Relaxed structures: Zr2ZnIn

The outermost plane of In on both faces of a (100) film of Zr2ZnIn was replaced by Ga, Cd or Sn. The film has 20 atoms in its cell. They relaxed, at the in-plane lattice that an earlier step gave it.

A (100) film of Zr2ZnIn, about 11 Å thick ({110} on the underlying tetragonal axes), relaxed in PBEsol:
20
Lattice="4.3293 0 0 0 8.3501 0 0 0 21.6586" pbc="T T F"
In 2.165 0 6.383
Zr 0 2.121 6.537
Zr 0 6.229 6.537
Zn 2.165 4.175 6.668
Zn 0 0 8.568
Zr 2.165 2.062 8.676
In 0 4.175 8.694
Zr 2.165 6.288 8.676
In 2.165 0 10.829
Zr 0 2.052 10.829
Zn 2.165 4.175 10.829
Zr 0 6.298 10.829
Zr 2.165 2.062 12.983
In 0 4.175 12.965
Zr 2.165 6.288 12.983
Zn 0 0 13.09
Zn 2.165 4.175 14.99
Zr 0 2.121 15.121
Zr 0 6.229 15.121
In 2.165 0 15.275

A (100) film of Zr2ZnIn, about 11 Å thick ({110} on the underlying tetragonal axes), relaxed in r2SCAN:
20
Lattice="4.3293 0 0 0 8.3501 0 0 0 21.6586" pbc="T T F"
In 2.165 0 6.276
Zr 0 2.129 6.41
Zr 0 6.221 6.41
Zn 2.165 4.175 6.589
Zn 0 0 8.501
Zr 2.165 2.057 8.625
In 0 4.175 8.632
Zr 2.165 6.293 8.625
In 2.165 0 10.829
Zr 0 2.062 10.829
Zn 2.165 4.175 10.829
Zr 0 6.288 10.829
Zr 2.165 2.057 13.033
In 0 4.175 13.027
Zr 2.165 6.293 13.033
Zn 0 0 13.158
Zn 2.165 4.175 15.07
Zr 0 2.129 15.248
Zr 0 6.221 15.248
In 2.165 0 15.382

A (100) film of Zr2ZnIn, about 11 Å thick ({110} on the underlying tetragonal axes), with Ga for the outermost In, relaxed in PBEsol:
20
Lattice="4.3293 0 0 0 8.3501 0 0 0 21.8923" pbc="T T F"
Ga 2.165 0 6.725
Zr 0 1.911 6.675
Zr 0 6.439 6.675
Zn 2.165 4.175 6.777
In 0 4.175 8.687
Zn 0 0 8.814
Zr 2.165 2.053 8.789
Zr 2.165 6.297 8.789
In 2.165 0 10.946
Zr 0 2.137 10.946
Zn 2.165 4.175 10.946
Zr 0 6.213 10.946
Zn 0 0 13.078
Zr 2.165 2.053 13.103
Zr 2.165 6.297 13.103
In 0 4.175 13.205
Zn 2.165 4.175 15.116
Ga 2.165 0 15.167
Zr 0 1.911 15.217
Zr 0 6.439 15.217

A (100) film of Zr2ZnIn, about 11 Å thick ({110} on the underlying tetragonal axes), with Ga for the outermost In, relaxed in r2SCAN:
20
Lattice="4.3293 0 0 0 8.3501 0 0 0 21.8923" pbc="T T F"
Ga 2.165 0 6.625
Zr 0 1.898 6.553
Zr 0 6.452 6.553
Zn 2.165 4.175 6.705
In 0 4.175 8.623
Zr 2.165 2.044 8.736
Zr 2.165 6.306 8.736
Zn 0 0 8.757
In 2.165 0 10.946
Zr 0 2.145 10.946
Zn 2.165 4.175 10.946
Zr 0 6.205 10.946
Zn 0 0 13.135
Zr 2.165 2.044 13.156
Zr 2.165 6.306 13.156
In 0 4.175 13.269
Zn 2.165 4.175 15.188
Ga 2.165 0 15.267
Zr 0 1.898 15.339
Zr 0 6.452 15.339

A (100) film of Zr2ZnIn, about 11 Å thick ({110} on the underlying tetragonal axes), with Cd for the outermost In, relaxed in PBEsol:
20
Lattice="4.3293 0 0 0 8.3501 0 0 0 21.8923" pbc="T T F"
Cd 2.165 0 6.572
Zr 0 2.134 6.683
Zr 0 6.217 6.683
Zn 2.165 4.175 6.78
Zn 0 0 8.691
Zr 2.165 2.059 8.79
In 0 4.175 8.823
Zr 2.165 6.291 8.79
In 2.165 0 10.946
Zr 0 2.06 10.946
Zn 2.165 4.175 10.946
Zr 0 6.29 10.946
Zr 2.165 2.059 13.103
In 0 4.175 13.069
Zr 2.165 6.291 13.103
Zn 0 0 13.202
Zn 2.165 4.175 15.112
Zr 0 2.134 15.21
Zr 0 6.217 15.21
Cd 2.165 0 15.32

A (100) film of Zr2ZnIn, about 11 Å thick ({110} on the underlying tetragonal axes), with Cd for the outermost In, relaxed in r2SCAN:
20
Lattice="4.3293 0 0 0 8.3501 0 0 0 21.8923" pbc="T T F"
Cd 2.165 0 6.469
Zr 0 2.155 6.55
Zr 0 6.195 6.55
Zn 2.165 4.175 6.696
Zn 0 0 8.621
Zr 2.165 2.053 8.739
Zr 2.165 6.297 8.739
In 0 4.175 8.76
In 2.165 0 10.946
Zr 0 2.076 10.946
Zn 2.165 4.175 10.946
Zr 0 6.274 10.946
In 0 4.175 13.133
Zr 2.165 2.053 13.153
Zr 2.165 6.297 13.153
Zn 0 0 13.271
Zn 2.165 4.175 15.196
Zr 0 2.155 15.343
Zr 0 6.195 15.343
Cd 2.165 0 15.423

A (100) film of Zr2ZnIn, about 11 Å thick ({110} on the underlying tetragonal axes), with Sn for the outermost In, relaxed in PBEsol:
20
Lattice="4.3293 0 0 0 8.3501 0 0 0 21.8923" pbc="T T F"
Sn 2.165 0 6.467
Zr 0 2.056 6.632
Zr 0 6.294 6.632
Zn 2.165 4.175 6.773
Zn 0 0 8.763
Zr 2.165 2.051 8.787
In 0 4.175 8.758
Zr 2.165 6.299 8.787
In 2.165 0 10.946
Zr 0 2.083 10.946
Zn 2.165 4.175 10.946
Zr 0 6.267 10.946
Zn 0 0 13.129
Zr 2.165 2.051 13.105
In 0 4.175 13.134
Zr 2.165 6.299 13.105
Zn 2.165 4.175 15.119
Zr 0 2.056 15.26
Zr 0 6.294 15.26
Sn 2.165 0 15.425

A (100) film of Zr2ZnIn, about 11 Å thick ({110} on the underlying tetragonal axes), with Sn for the outermost In, relaxed in r2SCAN:
20
Lattice="4.3293 0 0 0 8.3501 0 0 0 21.8923" pbc="T T F"
Sn 2.165 0 6.362
Zr 0 2.058 6.528
Zr 0 6.292 6.528
Zn 2.165 4.175 6.702
Zn 0 0 8.716
Zr 2.165 2.046 8.738
In 0 4.175 8.707
Zr 2.165 6.305 8.738
In 2.165 0 10.946
Zr 0 2.09 10.946
Zn 2.165 4.175 10.946
Zr 0 6.26 10.946
Zn 0 0 13.176
Zr 2.165 2.046 13.154
In 0 4.175 13.185
Zr 2.165 6.305 13.154
Zn 2.165 4.175 15.191
Zr 0 2.058 15.365
Zr 0 6.292 15.365
Sn 2.165 0 15.53
